Relaxed structures: SnGeBi2Te5

In SnGeBi2Te5, one Sn atom in 4 was replaced by Cu or In. All runs used one cell of 36 atoms, in which the atoms and the lattice relaxed.

SnGeBi2Te5 (R3m), relaxed in LDA (CP2K):
{"group": "R3m", "cell": {"a": 4.286, "c": 53.389}, "sites": [["Bi", "3a", 0, 0, 0.0996], ["Bi", "3a", 0, 0, 0.6897], ["Ge", "3a", 0, 0, 0.9095], ["Sn", "3a", 0, 0, 0.508], ["Te", "3a", 0, 0, 0.2046], ["Te", "3a", 0, 0, 0.3959], ["Te", "3a", 0, 0, 0.6017], ["Te", "3a", 0, 0, 0.8002], ["Te", "3a", 0, 0, 0.9906]]}

Cu substituting for Sn in SnGeBi2Te5 (R3m), 1 in 4, relaxed in r2SCAN+rVV10 (our DFT code):
{"group": "R3m", "cell": {"a": 8.586, "c": 54.904}, "sites": [["Bi", "3a", 0, 0, 0.3989], ["Bi", "3a", 0, 0, 0.8091], ["Bi", "9b", 0.1668, 0.3335, 0.1433], ["Bi", "9b", 0.1673, 0.3345, 0.7341], ["Cu", "3a", 0, 0, 0.9763], ["Ge", "3a", 0, 0, 0.5915], ["Ge", "9b", 0.0008, 0.5004, 0.5908], ["Sn", "9b", 0.1672, 0.3344, 0.3259], ["Te", "3a", 0, 0, 0.1047], ["Te", "3a", 0, 0, 0.2968], ["Te", "3a", 0, 0, 0.5085], ["Te", "3a", 0, 0, 0.7013], ["Te", "3a", 0, 0, 0.8991], ["Te", "9b", 0.0004, 0.5002, 0.8992], ["Te", "9b", 0.0019, 0.5009, 0.5083], ["Te", "9b", 0.0025, 0.5013, 0.1042], ["Te", "9b", 0.0062, 0.5031, 0.7006], ["Te", "9b", 0.1692, 0.3384, 0.6315]]}

Cu substituting for Sn in SnGeBi2Te5 (R3m), 1 in 4, relaxed in rVV10 (our DFT code):
{"group": "R3m", "cell": {"a": 8.769, "c": 55.54}, "sites": [["Bi", "3a", 0, 0, 0.3995], ["Bi", "3a", 0, 0, 0.8099], ["Bi", "9b", 0.1668, 0.3336, 0.1441], ["Bi", "9b", 0.1673, 0.3345, 0.7348], ["Cu", "3a", 0, 0, 0.9753], ["Ge", "3a", 0, 0, 0.5903], ["Ge", "9b", 0.0008, 0.5004, 0.5895], ["Sn", "9b", 0.1668, 0.3336, 0.3258], ["Te", "3a", 0, 0, 0.1053], ["Te", "3a", 0, 0, 0.2963], ["Te", "3a", 0, 0, 0.5094], ["Te", "3a", 0, 0, 0.702], ["Te", "3a", 0, 0, 0.8974], ["Te", "9b", 0.0017, 0.5008, 0.5092], ["Te", "9b", 0.0024, 0.5012, 0.1048], ["Te", "9b", 0.0062, 0.5031, 0.7012], ["Te", "9b", 0.1667, 0.3334, 0.231], ["Te", "9b", 0.1691, 0.3381, 0.6311]]}

Cu substituting for Sn in SnGeBi2Te5 (R3m), 1 in 4, relaxed in LDA (CP2K):
{"group": "R3m", "cell": {"a": 8.5, "c": 53.362}, "sites": [["Bi", "3a", 0, 0, 0.3975], ["Bi", "3a", 0, 0, 0.8093], ["Bi", "9b", 0.1667, 0.3334, 0.144], ["Bi", "9b", 0.1673, 0.3346, 0.7338], ["Cu", "3a", 0, 0, 0.9801], ["Ge", "3a", 0, 0, 0.5925], ["Ge", "9b", 0.0015, 0.5007, 0.5913], ["Sn", "9b", 0.1674, 0.3348, 0.3257], ["Te", "3a", 0, 0, 0.1048], ["Te", "3a", 0, 0, 0.2958], ["Te", "3a", 0, 0, 0.5103], ["Te", "3a", 0, 0, 0.6999], ["Te", "3a", 0, 0, 0.8985], ["Te", "9b", 0.003, 0.5015, 0.51], ["Te", "9b", 0.0038, 0.5019, 0.104], ["Te", "9b", 0.0087, 0.5044, 0.6985], ["Te", "9b", 0.1671, 0.3342, 0.2323], ["Te", "9b", 0.1714, 0.3428, 0.6308]]}

In substituting for Sn in SnGeBi2Te5 (R3m), 1 in 4, relaxed in r2SCAN+rVV10 (our DFT code):
{"group": "R3m", "cell": {"a": 8.62, "c": 54.797}, "sites": [["Bi", "3a", 0, 0, 0.3989], ["Bi", "3a", 0, 0, 0.8086], ["Bi", "9b", 0.1669, 0.3339, 0.734], ["Bi", "9b", 0.1671, 0.3341, 0.1432], ["Ge", "3a", 0, 0, 0.5912], ["Ge", "9b", 0.1671, 0.3343, 0.9235], ["In", "3a", 0, 0, 0.9934], ["Sn", "9b", 0.1674, 0.3348, 0.3252], ["Te", "3a", 0, 0, 0.1042], ["Te", "3a", 0, 0, 0.296], ["Te", "3a", 0, 0, 0.5085], ["Te", "3a", 0, 0, 0.701], ["Te", "3a", 0, 0, 0.8987], ["Te", "9b", 0.0013, 0.5006, 0.5079], ["Te", "9b", 0.0017, 0.5008, 0.1038], ["Te", "9b", 0.0053, 0.5026, 0.7002], ["Te", "9b", 0.1668, 0.3336, 0.6299], ["Te", "9b", 0.1669, 0.3337, 0.2321]]}

In substituting for Sn in SnGeBi2Te5 (R3m), 1 in 4, relaxed in rVV10 (our DFT code):
{"group": "R3m", "cell": {"a": 8.812, "c": 55.389}, "sites": [["Bi", "3a", 0, 0, 0.4], ["Bi", "3a", 0, 0, 0.8097], ["Bi", "9b", 0.1669, 0.3337, 0.7347], ["Bi", "9b", 0.1671, 0.3342, 0.144], ["Ge", "3a", 0, 0, 0.59], ["Ge", "9b", 0.1671, 0.3343, 0.922], ["In", "3a", 0, 0, 0.9932], ["Sn", "9b", 0.1677, 0.3355, 0.3248], ["Te", "3a", 0, 0, 0.1049], ["Te", "3a", 0, 0, 0.2955], ["Te", "3a", 0, 0, 0.5094], ["Te", "3a", 0, 0, 0.7017], ["Te", "3a", 0, 0, 0.8969], ["Te", "9b", 0.0006, 0.5003, 0.5088], ["Te", "9b", 0.0009, 0.5005, 0.1046], ["Te", "9b", 0.0012, 0.5006, 0.2958], ["Te", "9b", 0.0033, 0.5017, 0.7012], ["Te", "9b", 0.1668, 0.3336, 0.2305]]}

In substituting for Sn in SnGeBi2Te5 (R3m), 1 in 4, relaxed in LDA (CP2K):
{"group": "R3m", "cell": {"a": 8.541, "c": 53.378}, "sites": [["Bi", "3a", 0, 0, 0.1012], ["Bi", "3a", 0, 0, 0.6905], ["Bi", "9b", 0.0006, 0.5003, 0.0995], ["Bi", "9b", 0.0011, 0.5005, 0.6893], ["Ge", "3a", 0, 0, 0.9083], ["Ge", "9b", 0.0011, 0.5005, 0.9096], ["In", "3a", 0, 0, 0.507], ["Sn", "9b", 0.0018, 0.5009, 0.5083], ["Te", "3a", 0, 0, 0.2049], ["Te", "3a", 0, 0, 0.3955], ["Te", "3a", 0, 0, 0.6019], ["Te", "3a", 0, 0, 0.8003], ["Te", "3a", 0, 0, 0.9896], ["Te", "9b", 0.0004, 0.5002, 0.6017], ["Te", "9b", 0.1669, 0.3337, 0.5379], ["Te", "9b", 0.1672, 0.3343, 0.3237], ["Te", "9b", 0.1675, 0.335, 0.7293], ["Te", "9b", 0.169, 0.338, 0.1343]]}
